Pb2SrCaTe4 (P2/m)

This crystal was derived from Ba2SrCaTe4 (P2/m) by replacing Ba by Pb.

We optimised the atoms and lattice with plane-wave r2SCAN in VASP, keeping the symmetry. For comparison we relaxed it with the hybrid HSE06 (VASP), PBEsol (GPAW) and the machine-learned potential MACE-MPA-0.

Computing times, on virtual CPUs of a shared Intel Xeon server
Method | k-points | One run
r2SCAN (VASP) | 3×5×3 | not given
PBEsol (GPAW) | 3×5×3 | 2.7 min on 2 CPUs
TM (VASP) | 3×5×3 | not given
r2SCANh (VASP) | 2×4×2 | not given
HSE06 (VASP) | 2×4×2 | not given
MACE-MPA-0 | n/a | under 1 s on 1 CPU
One run is the wall time to compute the 8-atom cell from scratch, at fixed geometry with those k-points, plus any analysis of its bands, orbitals and charges, which differs between methods. Semilocal runs correct the energies, forces and stresses of r2SCANh (VASP) and HSE06 (VASP) for a coarse k-mesh, and a single run's time leaves them out.

Spin-orbit coupling is left out of the properties listed below, though the crystal holds Pb and Te. The HSE06 k-mesh is coarse, which can put its gap about 0.05 eV off.

data_Pb2SrCaTe4
_symmetry_space_group_name_H-M 'P2/m'
_symmetry_Int_Tables_number 10
_cell_length_a 8.023
_cell_length_b 4.633
_cell_length_c 8.056
_cell_angle_alpha 90
_cell_angle_beta 109.37
_cell_angle_gamma 90
loop_
_atom_site_label
_atom_site_fract_x
_atom_site_fract_y
_atom_site_fract_z
Ca1 0.5 0 0.5
Sr1 0 0.5 0.5
Te1 0.7435 0 0.2494
Te2 0.2572 0.5 0.2532
Pb1 0 0 0
Pb2 0.5 0.5 0

Sr has 6 Te at 3.30 to 3.31 Å; Ca has 6 Te at 3.24 to 3.25 Å.

Property | Method and value
Band gap (eV) | r2SCAN gives 1.90, HSE06 gives 2.07, PBEsol gives 1.40
Formation energy (eV/atom) | r2SCAN gives −1.219, HSE06 gives −1.154, PBEsol gives −0.994, MACE-MPA-0 gives −1.056
Volume per atom (Å³) | r2SCAN gives 35.31, HSE06 gives 35.07, PBEsol gives 33.77, MACE-MPA-0 gives 35.71
Bulk modulus (GPa) | r2SCAN gives 40, PBEsol gives 41, MACE-MPA-0 gives 36
Harmonic-mean electron mass (m_e) | r2SCAN gives 0.229, HSE06 gives 0.212, PBEsol gives 0.187
Harmonic-mean hole mass (m_e) | r2SCAN gives 0.32, HSE06 gives 0.32, PBEsol gives 0.28

In r2SCAN the gap is direct; the valence edge is mainly Te p and Pb s; the conduction edge is mainly Pb p and Te s.

At 0 K, PBEsol finds no imaginary vibration at the zone centre.